Relaxed structures: AgInSn2

In AgInSn2, one Ag atom in 9 was replaced by Cd or Pb. All runs used one cell of 36 atoms, in which the atoms and the lattice relaxed.

AgInSn2 (P4/mmm), relaxed in r2SCAN (doubtful: the k-mesh, or the interpolation on it, may be too coarse):
{"group": "P4/mmm", "cell": {"a": 3.308, "c": 8.96}, "sites": [["Ag", "1a", 0, 0, 0], ["In", "1b", 0, 0, 0.5], ["Sn", "2h", 0.5, 0.5, 0.2184]]}

AgInSn2 (P4/mmm), relaxed in PBEsol (doubtful: the k-mesh, or the interpolation on it, may be too coarse):
{"group": "P4/mmm", "cell": {"a": 3.301, "c": 8.704}, "sites": [["Ag", "1a", 0, 0, 0], ["In", "1b", 0, 0, 0.5], ["Sn", "2h", 0.5, 0.5, 0.2182]]}

Cd substituting for Ag in AgInSn2 (P4/mmm), 1 in 9, relaxed in r2SCAN (doubtful: the k-mesh, or the interpolation on it, may be too coarse):
{"group": "P4/mmm", "cell": {"a": 10.026, "c": 8.818}, "sites": [["Ag", "4j", 0.3208, 0.3208, 0], ["Ag", "4l", 0, 0.3277, 0], ["Cd", "1a", 0, 0, 0], ["In", "1b", 0, 0, 0.5], ["In", "4k", 0.3378, 0.3378, 0.5], ["In", "4m", 0, 0.3384, 0.5], ["Sn", "2h", 0.5, 0.5, 0.1925], ["Sn", "8r", 0.1688, 0.1688, 0.2327], ["Sn", "8t", 0.165, 0.5, 0.2168]]}

Cd substituting for Ag in AgInSn2 (P4/mmm), 1 in 9, relaxed in PBEsol (doubtful: the k-mesh, or the interpolation on it, may be too coarse):
{"group": "P4/mmm", "cell": {"a": 10.011, "c": 8.553}, "sites": [["Ag", "4j", 0.3275, 0.3275, 0], ["Ag", "4l", 0, 0.3287, 0], ["Cd", "1a", 0, 0, 0], ["In", "1b", 0, 0, 0.5], ["In", "4k", 0.3368, 0.3368, 0.5], ["In", "4m", 0, 0.3373, 0.5], ["Sn", "2h", 0.5, 0.5, 0.2068], ["Sn", "8r", 0.1694, 0.1694, 0.229], ["Sn", "8t", 0.1651, 0.5, 0.2166]]}

Cd substituting for Ag in AgInSn2 (P4/mmm), 1 in 9, relaxed in HSE06 (doubtful: the k-mesh, or the interpolation on it, may be too coarse):
{"group": "P4/mmm", "cell": {"a": 10.061, "c": 8.814}, "sites": [["Ag", "4j", 0.3257, 0.3257, 0], ["Ag", "4l", 0, 0.33, 0], ["Cd", "1a", 0, 0, 0], ["In", "1b", 0, 0, 0.5], ["In", "4k", 0.3368, 0.3368, 0.5], ["In", "4m", 0, 0.3375, 0.5], ["Sn", "2h", 0.5, 0.5, 0.2034], ["Sn", "8r", 0.1693, 0.1693, 0.2305], ["Sn", "8t", 0.1657, 0.5, 0.2185]]}

Pb substituting for Ag in AgInSn2 (P4/mmm), 1 in 9, relaxed in r2SCAN (doubtful: the k-mesh, or the interpolation on it, may be too coarse):
{"group": "P4/mmm", "cell": {"a": 10.057, "c": 8.835}, "sites": [["Ag", "4j", 0.3168, 0.3168, 0], ["Ag", "4l", 0, 0.3393, 0], ["In", "1b", 0, 0, 0.5], ["In", "4k", 0.3421, 0.3421, 0.5], ["In", "4m", 0, 0.3397, 0.5], ["Pb", "1a", 0, 0, 0], ["Sn", "2h", 0.5, 0.5, 0.1807], ["Sn", "8r", 0.1755, 0.1755, 0.2419], ["Sn", "8t", 0.167, 0.5, 0.2215]]}

Pb substituting for Ag in AgInSn2 (P4/mmm), 1 in 9, relaxed in PBEsol (doubtful: the k-mesh, or the interpolation on it, may be too coarse):
{"group": "P4/mmm", "cell": {"a": 10.029, "c": 8.578}, "sites": [["Ag", "4j", 0.3245, 0.3245, 0], ["Ag", "4l", 0, 0.3317, 0], ["In", "1b", 0, 0, 0.5], ["In", "4k", 0.3411, 0.3411, 0.5], ["In", "4m", 0, 0.3402, 0.5], ["Pb", "1a", 0, 0, 0], ["Sn", "2h", 0.5, 0.5, 0.2015], ["Sn", "8r", 0.1747, 0.1747, 0.2396], ["Sn", "8t", 0.1667, 0.5, 0.217]]}

Pb substituting for Ag in AgInSn2 (P4/mmm), 1 in 9, relaxed in HSE06 (doubtful: the k-mesh, or the interpolation on it, may be too coarse):
{"group": "P4/mmm", "cell": {"a": 10.128, "c": 8.742}, "sites": [["Ag", "4j", 0.3253, 0.3253, 0], ["Ag", "4l", 0, 0.3355, 0], ["In", "1b", 0, 0, 0.5], ["In", "4k", 0.3408, 0.3408, 0.5], ["In", "4m", 0, 0.3392, 0.5], ["Pb", "1a", 0, 0, 0], ["Sn", "2h", 0.5, 0.5, 0.2017], ["Sn", "8r", 0.1752, 0.1752, 0.2391], ["Sn", "8t", 0.1672, 0.5, 0.2205]]}
